Relaxed structures: MnCo4Ni3

The amount of Cu in MnCo4Ni3 was varied, by putting it in place of one Ni atom (next to 8 Co, 2 Mn and 2 Ni) in cells of 32 and 16 atoms. In each cell the atoms and the lattice relaxed.

Cu substituting for Ni (next to 8 Co, 2 Mn and 2 Ni) in MnCo4Ni3 (P-4m2), 8.33% Cu, spin-polarized, relaxed in PBE (VASP):
32
Lattice="0 7.1126 0 -7.1211 0 0 3.5605 3.5563 7.0449" pbc="T T T"
Co -3.558 3.556 0
Co -0.002 3.556 0
Co -3.554 1.786 1.711
Co -0.007 1.786 1.711
Ni -5.341 3.556 1.712
Ni -1.78 3.556 1.714
Co -3.554 5.327 1.711
Co -0.007 5.327 1.711
Cu -5.341 7.113 1.732
Ni -1.78 7.113 1.72
Co -1.78 1.785 3.521
Co 1.78 1.792 3.523
Mn -3.554 3.556 3.522
Mn -0.007 3.556 3.522
Co -1.78 5.328 3.521
Co 1.78 5.321 3.523
Mn -3.542 7.113 3.533
Mn -0.019 7.113 3.533
Co -1.78 3.556 5.346
Co 1.78 3.556 5.337
Ni -3.56 5.334 5.329
Ni -0.001 5.334 5.329
Co -1.78 7.113 5.345
Co 1.78 7.113 5.327
Ni -3.56 8.891 5.329
Ni -0.001 8.891 5.329
Co 0.017 3.556 7.033
Co 3.543 3.556 7.033
Ni -1.78 5.34 7.036
Ni 1.78 5.339 7.041
Ni -1.78 8.885 7.036
Ni 1.78 8.886 7.041

Cu substituting for Ni (next to 8 Co, 2 Mn and 2 Ni) in MnCo4Ni3 (P-4m2), 16.7% Cu, spin-polarized, relaxed in PBE (VASP):
16
Lattice="-3.5607 3.5521 0 -3.5607 -3.5521 0 3.5607 0 7.0645" pbc="T T T"
Co -3.561 -1.776 1.719
Cu -5.341 0 1.735
Ni -1.78 0 1.723
Co -3.561 1.776 1.719
Co -1.78 -1.771 3.532
Mn -3.544 0 3.543
Mn -0.017 0 3.543
Co -1.78 1.771 3.532
Ni 0 -1.776 5.343
Ni 0 1.776 5.343
Co -1.78 0 5.357
Co 1.78 0 5.35
Ni 1.78 -1.769 7.05
Co 0.014 0 7.052
Co 3.547 0 7.052
Ni 1.78 1.769 7.05
